Relaxed structures: La3Zn2Al

In La3Zn2Al, every Al atom was replaced by Si, Ge or Sn. Each began in the structure of La3Zn2Al, and the atoms and the lattice relaxed within its symmetry.

La3Zn2Al (P4/mmm), relaxed in SG4 (VASP):
{"group": "P4/mmm", "cell": {"a": 3.669, "c": 11.369}, "sites": [["Al", "1d", 0.5, 0.5, 0.5], ["La", "1a", 0, 0, 0], ["La", "2g", 0, 0, 0.329], ["Zn", "2h", 0.5, 0.5, 0.1631]]}

La3Zn2Si (P4/mmm), unstable to distortion according to a learned potential, relaxed in PBEsol (our DFT code):
{"group": "P4/mmm", "cell": {"a": 3.626, "c": 11.316}, "sites": [["La", "1a", 0, 0, 0], ["La", "2g", 0, 0, 0.3369], ["Si", "1d", 0.5, 0.5, 0.5], ["Zn", "2h", 0.5, 0.5, 0.1601]]}

La3Zn2Si (P4/mmm), unstable to distortion according to a learned potential, relaxed in SG4 (VASP):
{"group": "P4/mmm", "cell": {"a": 3.625, "c": 11.309}, "sites": [["La", "1a", 0, 0, 0], ["La", "2g", 0, 0, 0.3373], ["Si", "1d", 0.5, 0.5, 0.5], ["Zn", "2h", 0.5, 0.5, 0.1603]]}

La3Zn2Ge (P4/mmm), relaxed in PBEsol (our DFT code):
{"group": "P4/mmm", "cell": {"a": 3.65, "c": 11.316}, "sites": [["Ge", "1d", 0.5, 0.5, 0.5], ["La", "1a", 0, 0, 0], ["La", "2g", 0, 0, 0.3338], ["Zn", "2h", 0.5, 0.5, 0.1588]]}

La3Zn2Ge (P4/mmm), relaxed in SG4 (VASP):
{"group": "P4/mmm", "cell": {"a": 3.649, "c": 11.313}, "sites": [["Ge", "1d", 0.5, 0.5, 0.5], ["La", "1a", 0, 0, 0], ["La", "2g", 0, 0, 0.3341], ["Zn", "2h", 0.5, 0.5, 0.1591]]}

La3Zn2Sn (P4/mmm), relaxed in PBEsol (our DFT code):
{"group": "P4/mmm", "cell": {"a": 3.684, "c": 11.711}, "sites": [["La", "1a", 0, 0, 0], ["La", "2g", 0, 0, 0.318], ["Sn", "1d", 0.5, 0.5, 0.5], ["Zn", "2h", 0.5, 0.5, 0.1508]]}

La3Zn2Sn (P4/mmm), relaxed in SG4 (VASP):
{"group": "P4/mmm", "cell": {"a": 3.685, "c": 11.704}, "sites": [["La", "1a", 0, 0, 0], ["La", "2g", 0, 0, 0.3184], ["Sn", "1d", 0.5, 0.5, 0.5], ["Zn", "2h", 0.5, 0.5, 0.151]]}

La3Zn2Sn (P4/mmm), held on the lattice of La3Zn2Al, relaxed in r2SCAN (our DFT code):
{"group": "P4/mmm", "cell": {"a": 3.73, "c": 11.585}, "sites": [["La", "1a", 0, 0, 0], ["La", "2g", 0, 0, 0.3175], ["Sn", "1d", 0.5, 0.5, 0.5], ["Zn", "2h", 0.5, 0.5, 0.1497]]}

La3Zn2Sn (P4/mmm), held on the lattice of La3Zn2Al, relaxed in PBEsol (our DFT code):
{"group": "P4/mmm", "cell": {"a": 3.666, "c": 11.373}, "sites": [["La", "1a", 0, 0, 0], ["La", "2g", 0, 0, 0.3173], ["Sn", "1d", 0.5, 0.5, 0.5], ["Zn", "2h", 0.5, 0.5, 0.1508]]}

La3Zn2Sn (P4/mmm), held on the lattice of La3Zn2Al, relaxed in SG4 (VASP):
{"group": "P4/mmm", "cell": {"a": 3.669, "c": 11.37}, "sites": [["La", "1a", 0, 0, 0], ["La", "2g", 0, 0, 0.3177], ["Sn", "1d", 0.5, 0.5, 0.5], ["Zn", "2h", 0.5, 0.5, 0.1509]]}
